Relaxed structures: Zn2AsBr

In Zn2AsBr, every As atom was replaced by P, Sb or Bi. Each began in the structure of Zn2AsBr, and the atoms and the lattice relaxed within its symmetry.

Zn2AsBr (R-3m), unstable to distortion according to a learned potential, relaxed in PBE (VASP):
{"group": "R-3m", "cell": {"a": 3.897, "c": 19.384}, "sites": [["As", "3b", 0, 0, 0.5], ["Br", "3a", 0, 0, 0], ["Zn", "6c", 0, 0, 0.2314]]}

Zn2PBr (R-3m), unstable to distortion according to a learned potential, relaxed in r2SCAN (VASP):
{"group": "R-3m", "cell": {"a": 3.76, "c": 18.835}, "sites": [["Br", "3a", 0, 0, 0], ["P", "3b", 0, 0, 0.5], ["Zn", "6c", 0, 0, 0.2272]]}

Zn2PBr (R-3m), unstable to distortion according to a learned potential, relaxed in PBE (VASP):
{"group": "R-3m", "cell": {"a": 3.783, "c": 19.091}, "sites": [["Br", "3a", 0, 0, 0], ["P", "3b", 0, 0, 0.5], ["Zn", "6c", 0, 0, 0.2283]]}

Zn2SbBr (R-3m), unstable to distortion according to a learned potential, relaxed in PBE (VASP):
{"group": "R-3m", "cell": {"a": 4.09, "c": 20.158}, "sites": [["Br", "3a", 0, 0, 0], ["Sb", "3b", 0, 0, 0.5], ["Zn", "6c", 0, 0, 0.238]]}

Zn2BiBr (R-3m), unstable to distortion according to a learned potential, relaxed in PBE (VASP):
{"group": "R-3m", "cell": {"a": 4.139, "c": 20.837}, "sites": [["Bi", "3b", 0, 0, 0.5], ["Br", "3a", 0, 0, 0], ["Zn", "6c", 0, 0, 0.243]]}

Zn2SbBr (R-3m), held on the lattice of Zn2AsBr, relaxed in r2SCAN (VASP):
{"group": "R-3m", "cell": {"a": 3.852, "c": 19.144}, "sites": [["Br", "3a", 0, 0, 0], ["Sb", "3b", 0, 0, 0.5], ["Zn", "6c", 0, 0, 0.2418]]}

Zn2SbBr (R-3m), held on the lattice of Zn2AsBr, relaxed in PBE (VASP):
{"group": "R-3m", "cell": {"a": 3.897, "c": 19.384}, "sites": [["Br", "3a", 0, 0, 0], ["Sb", "3b", 0, 0, 0.5], ["Zn", "6c", 0, 0, 0.2426]]}
